Relaxed structures: GaAl5N4As2

One point defect at a time was put into GaAl5N4As2: N vacancy (site 3 of 4); Al vacancy (site 4 of 5); As vacancy (site 1 of 2). The perfect cell has 36 atoms. Its lattice was held, and the atoms relaxed.

A neutral N vacancy (site 3 of 4) in GaAl5N4As2 (P3m1), 36-atom cell, relaxed in PBE (VASP):
{"group": "P31m", "cell": {"a": 5.888, "c": 17.226}, "sites": [["Al", "1a", 0, 0, 0.1691], ["Al", "1a", 0, 0, 0.5667], ["Al", "1a", 0, 0, 0.806], ["Al", "2b", "1/3", "2/3", 0.1701], ["Al", "2b", "1/3", "2/3", 0.5268], ["Al", "2b", "1/3", "2/3", 0.8022], ["Al", "3c", 0, 0.6641, 0.0288], ["Al", "3c", 0, 0.6684, 0.3104], ["As", "1a", 0, 0, 0.955], ["As", "2b", "1/3", "2/3", 0.9527], ["As", "3c", 0, 0.6973, 0.4564], ["Ga", "3c", 0, 0.6689, 0.6609], ["N", "1a", 0, 0, 0.2795], ["N", "2b", "1/3", "2/3", 0.281], ["N", "2b", "1/3", "2/3", 0.6353], ["N", "3c", 0, 0.6659, 0.1398], ["N", "3c", 0, 0.6688, 0.7811]]}

A neutral Al vacancy (site 4 of 5) in GaAl5N4As2 (P3m1), 36-atom cell, relaxed in PBE (VASP):
{"group": "P31m", "cell": {"a": 5.888, "c": 17.226}, "sites": [["Al", "1a", 0, 0, 0.1704], ["Al", "1a", 0, 0, 0.5314], ["Al", "2b", "1/3", "2/3", 0.1673], ["Al", "2b", "1/3", "2/3", 0.5273], ["Al", "2b", "1/3", "2/3", 0.8057], ["Al", "3c", 0, 0.6665, 0.3051], ["Al", "3c", 0, 0.6917, 0.031], ["As", "1a", 0, 0, 0.9366], ["As", "2b", "1/3", "2/3", 0.9597], ["As", "3c", 0, 0.6702, 0.4497], ["Ga", "3c", 0, 0.6658, 0.6776], ["N", "1a", 0, 0, 0.2801], ["N", "1a", 0, 0, 0.6387], ["N", "2b", "1/3", "2/3", 0.2785], ["N", "2b", "1/3", "2/3", 0.633], ["N", "3c", 0, 0.5949, 0.7833], ["N", "3c", 0, 0.6701, 0.1425]]}

A neutral As vacancy (site 1 of 2) in GaAl5N4As2 (P3m1), 36-atom cell, relaxed in PBE (VASP):
{"group": "P31m", "cell": {"a": 5.888, "c": 17.226}, "sites": [["Al", "1a", 0, 0, 0.0304], ["Al", "1a", 0, 0, 0.324], ["Al", "2b", "1/3", "2/3", 0.0309], ["Al", "2b", "1/3", "2/3", 0.3122], ["Al", "3c", 0, 0.2691, 0.52], ["Al", "3c", 0, 0.3318, 0.1733], ["Al", "3c", 0, 0.3346, 0.8071], ["As", "2b", "1/3", "2/3", 0.457], ["As", "3c", 0, 0.334, 0.9551], ["Ga", "1a", 0, 0, 0.6665], ["Ga", "2b", "1/3", "2/3", 0.6623], ["N", "1a", 0, 0, 0.1405], ["N", "1a", 0, 0, 0.7834], ["N", "2b", "1/3", "2/3", 0.141], ["N", "2b", "1/3", "2/3", 0.7814], ["N", "3c", 0, 0.3317, 0.6328], ["N", "3c", 0, 0.3383, 0.283]]}
